Crystal record: Sr4TaNb3O14 (Amm2)

This crystal was modelled from Sr2Ta2O7 (Cmcm) by replacing 75% of the Ta by Nb in an ordered pattern.

How was it computed?
VASP relaxed the cell in r2SCAN, with PBE PAW potentials (O, Sr_sv, Nb_sv, Ta_pv), a 520 eV cutoff, Gaussian smearing of 0.02 eV. That geometry also served for the hybrid HSE06 (VASP).

Computing times, on virtual CPUs of a shared Intel Xeon server
Method | k-points | One run
r2SCAN (VASP) | 5×4×5 | 4 min on 8 CPUs
HSE06 (VASP) | 3×2×3 | 18 min on 16 CPUs
One run is the wall time to compute the 22-atom cell from scratch, at fixed geometry with those k-points, plus any analysis of its bands, orbitals and charges, which differs between methods.

A machine-learned potential finds that this structure, once disturbed, distorts and gains at least 6 meV per atom.

What does the calculation predict?
Method | Band gap (eV) | Formation energy (eV/atom) | Volume per atom (Å³) | Harmonic-mean electron mass (m_e)
r2SCAN | 2.95 | −3.278 | 14.03 | 0.708
HSE06 | 3.95 | n/a | n/a | n/a

In r2SCAN the gap is nearly direct; the valence edge is mainly O p; the conduction edge is mainly Nb d.

What is known of its stability?
At 0 K, the machine-learned potential SevenNet-l3i5 finds it unstable, with imaginary vibration at the zone centre (down to 49i cm⁻¹).

Where are the atoms?
data_Sr4TaNb3O14
_symmetry_space_group_name_H-M 'Amm2'
_symmetry_Int_Tables_number 38
_cell_length_a 5.712
_cell_length_b 3.97
_cell_length_c 27.212
_cell_angle_alpha 90
_cell_angle_beta 90
_cell_angle_gamma 90
loop_
_atom_site_label
_atom_site_fract_x
_atom_site_fract_y
_atom_site_fract_z
O1 0.2512 0 0.9999
O2 0 0 0.5471
O3 0.5 0 0.4525
O4 0 0 0.3493
O5 0.5 0 0.6503
O6 0.2425 0 0.9001
O7 0.2566 0 0.0996
O8 0.2379 0 0.7928
O9 0.262 0 0.2071
Sr1 0 0 0.7124
Sr2 0.5 0 0.2887
Sr3 0 0 0.4464
Sr4 0.5 0 0.5532
Nb1 0 0 0.8393
Nb2 0.5 0 0.161
Nb3 0 0 0.0556
Ta1 0.5 0 0.9449